Relaxed structures: Cd2HgS2Te

One point defect at a time was put into Cd2HgS2Te: Cd vacancy; S-on-Te antisite. The perfect cell has 30 atoms. Its lattice was held, and the atoms relaxed.

Cd2HgS2Te (Imm2), relaxed in r2SCAN:
{"group": "Imm2", "cell": {"a": 4.335, "b": 12.984, "c": 6.076}, "sites": [["Cd", "4d", 0, 0.1801, 0.0192], ["Hg", "2b", 0, 0.5, 0.9644], ["S", "4d", 0, 0.329, 0.7455], ["Te", "2a", 0, 0, 0.7559]]}

A neutral Cd vacancy in Cd2HgS2Te (Imm2), 30-atom cell, relaxed in r2SCAN:
29
Lattice="6.5032 6.4921 3.038 6.5032 -6.4921 3.038 8.6709 0 -6.0759" pbc="T T T"
Hg 8.714 0.113 -5.75
Cd 10.884 2.342 -3.231
Cd 10.829 -2.377 -3.105
Te 6.54 0.307 -1.774
Te 10.916 0.019 -1.522
Te 15.077 0.002 -1.536
S 10.838 4.278 -1.523
S 15.182 4.289 -1.509
S 10.824 -4.267 -1.438
S 15.187 -4.277 -1.407
Cd 8.621 4.097 -0.185
Cd 8.675 -4.155 -0.144
Cd 13 4.293 -0.1
Hg 4.525 -0.103 0.105
Hg 8.55 -0.102 0.112
Hg 17.259 0.1 0.326
Hg 13.001 -0.039 0.525
S 13.005 -2.312 1.475
S 4.338 -2.231 1.543
S 4.377 2.166 1.478
S 8.665 2.163 1.507
S 12.967 2.297 1.546
Te 8.68 6.452 1.476
S 8.651 -2.22 1.553
Cd 10.902 -2.365 2.862
Cd 6.508 2.35 2.894
Cd 10.789 2.294 2.94
Cd 6.492 -2.416 2.985
Te 10.815 -0.048 4.569

A neutral Cd vacancy in Cd2HgS2Te (Imm2), 30-atom cell, relaxed in PBEsol:
29
Lattice="6.4344 6.4274 3.0146 6.4344 -6.4274 3.0146 8.5791 0 -6.0292" pbc="T T T"
Hg 8.627 0.098 -5.7
Cd 10.758 2.316 -3.199
Cd 10.72 -2.363 -3.071
Te 6.459 0.34 -1.779
Te 10.778 0.015 -1.515
Te 14.936 -0.004 -1.532
S 10.722 4.236 -1.505
S 15.021 4.244 -1.484
S 10.739 -4.234 -1.408
S 15.002 -4.241 -1.379
Cd 8.585 -4.119 -0.155
Cd 8.522 4.074 -0.176
Cd 12.859 4.259 -0.074
Hg 4.476 -0.087 0.117
Hg 8.441 -0.082 0.12
Hg 17.083 0.09 0.318
Hg 12.862 -0.058 0.457
S 12.868 -2.311 1.449
S 4.298 -2.205 1.53
S 8.56 -2.195 1.53
S 8.571 2.147 1.499
S 4.324 2.151 1.47
S 12.835 2.254 1.523
Te 8.589 6.396 1.469
Cd 10.789 -2.328 2.838
Cd 6.436 2.327 2.88
Cd 10.686 2.27 2.916
Cd 6.433 -2.402 2.963
Te 10.712 -0.046 4.535

A neutral S-on-Te antisite in Cd2HgS2Te (Imm2), 30-atom cell, relaxed in r2SCAN:
30
Lattice="6.5032 6.4921 3.038 6.5032 -6.4921 3.038 8.6709 0 -6.0759" pbc="T T T"
Hg 8.516 0 -5.965
Cd 10.81 -2.311 -3.185
Cd 10.81 2.311 -3.185
Te 6.483 0 -1.554
Te 15.227 0 -1.577
S 10.86 -4.289 -1.549
S 15.119 -4.298 -1.519
Te 10.876 0 -1.539
S 10.86 4.289 -1.549
S 15.119 4.298 -1.519
Cd 8.725 -4.144 -0.107
Cd 12.974 -4.114 -0.089
Cd 8.725 4.144 -0.107
Cd 12.974 4.114 -0.089
Hg 17.473 0 0.085
Hg 4.299 0 0.203
Hg 8.666 0 0.201
Hg 13.081 0 0.234
S 4.326 -2.264 1.528
S 4.326 2.264 1.528
S 8.714 -2.201 1.578
S 13.004 -2.196 1.61
S 8.714 2.201 1.578
S 13.004 2.196 1.61
Cd 6.5 -2.35 2.898
Cd 6.5 2.35 2.898
Cd 10.845 -2.142 3.057
Cd 10.845 2.142 3.057
S 10.838 0 4.53
Te 15.111 0 4.53

A neutral S-on-Te antisite in Cd2HgS2Te (Imm2), 30-atom cell, relaxed in PBEsol:
30
Lattice="6.4344 6.4274 3.0146 6.4344 -6.4274 3.0146 8.5791 0 -6.0292" pbc="T T T"
Cd 10.695 -2.285 -3.158
Cd 10.695 2.285 -3.158
Te 15.062 0 -1.565
S 14.96 -4.26 -1.51
S 10.746 -4.248 -1.541
Te 6.414 0 -1.546
Te 10.759 0 -1.527
S 10.746 4.248 -1.541
S 14.96 4.26 -1.51
Cd 8.635 -4.105 -0.106
Cd 12.838 -4.075 -0.088
Cd 8.635 4.105 -0.106
Cd 12.838 4.075 -0.088
Hg 17.29 0 0.087
Hg 21.293 0 0.106
Hg 4.257 0 0.208
Hg 8.572 0 0.207
Hg 12.937 0 0.237
S 4.28 -2.235 1.513
S 4.28 2.235 1.513
S 8.621 -2.177 1.563
S 12.866 -2.172 1.595
S 8.621 2.177 1.563
S 12.866 2.172 1.595
Cd 6.43 -2.324 2.881
Cd 6.43 2.324 2.881
Cd 10.729 -2.123 3.034
Cd 10.729 2.123 3.034
S 10.722 0 4.496
Te 14.955 0 4.492
